Relaxed structures: HgInGaTe4

Biaxial strain was applied to HgInGaTe4 in the (001) plane. Positive strain is tensile. The atoms and the rest of the lattice relaxed, so that the only stress is the imposed one.

HgInGaTe4 (I-4), +0.75% biaxial strain in the (001) plane, relaxed in PBE:
{"group": "I-4", "cell": {"a": 6.463, "c": 12.108}, "sites": [["Ga", "2d", 0, 0.5, 0.75], ["Hg", "2a", 0, 0, 0], ["In", "2b", 0, 0, 0.5], ["Te", "8g", 0.2415, 0.7461, 0.3568]]}

HgInGaTe4 (I-4), +0.75% biaxial strain in the (001) plane, relaxed in r2SCAN:
{"group": "I-4", "cell": {"a": 6.404, "c": 11.975}, "sites": [["Ga", "2d", 0, 0.5, 0.75], ["Hg", "2a", 0, 0, 0], ["In", "2b", 0, 0, 0.5], ["Te", "8g", 0.2426, 0.7473, 0.3574]]}

HgInGaTe4 (I-4), +1.5% biaxial strain in the (001) plane, relaxed in PBE:
{"group": "I-4", "cell": {"a": 6.511, "c": 12.009}, "sites": [["Ga", "2d", 0, 0.5, 0.75], ["Hg", "2a", 0, 0, 0], ["In", "2b", 0, 0, 0.5], ["Te", "8g", 0.2427, 0.7475, 0.3568]]}

HgInGaTe4 (I-4), +1.5% biaxial strain in the (001) plane, relaxed in r2SCAN:
{"group": "I-4", "cell": {"a": 6.452, "c": 11.868}, "sites": [["Ga", "2d", 0, 0.5, 0.75], ["Hg", "2a", 0, 0, 0], ["In", "2b", 0, 0, 0.5], ["Te", "8g", 0.2437, 0.7486, 0.3574]]}

HgInGaTe4 (I-4), +2.25% biaxial strain in the (001) plane, relaxed in PBE:
{"group": "I-4", "cell": {"a": 6.559, "c": 11.907}, "sites": [["Ga", "2d", 0, 0.5, 0.75], ["Hg", "2a", 0, 0, 0], ["In", "2b", 0, 0, 0.5], ["Te", "8g", 0.2439, 0.7489, 0.3568]]}

HgInGaTe4 (I-4), +2.25% biaxial strain in the (001) plane, relaxed in r2SCAN:
{"group": "I-4", "cell": {"a": 6.5, "c": 11.76}, "sites": [["Ga", "2d", 0, 0.5, 0.75], ["Hg", "2a", 0, 0, 0], ["In", "2b", 0, 0, 0.5], ["Te", "8g", 0.2448, 0.75, 0.3574]]}

HgInGaTe4 (I-4), +2.25% biaxial strain in the (001) plane, other dimensions held, relaxed in PBE:
{"group": "I-4", "cell": {"a": 6.559, "c": 12.207}, "sites": [["Ga", "2d", 0, 0.5, 0.75], ["Hg", "2a", 0, 0, 0], ["In", "2b", 0, 0, 0.5], ["Te", "8g", 0.2456, 0.7509, 0.3586]]}

HgInGaTe4 (I-4), +2.25% biaxial strain in the (001) plane, other dimensions held, relaxed in r2SCAN:
{"group": "I-4", "cell": {"a": 6.5, "c": 12.081}, "sites": [["Ga", "2d", 0, 0.5, 0.75], ["Hg", "2a", 0, 0, 0], ["In", "2b", 0, 0, 0.5], ["Te", "8g", 0.2466, 0.752, 0.3592]]}
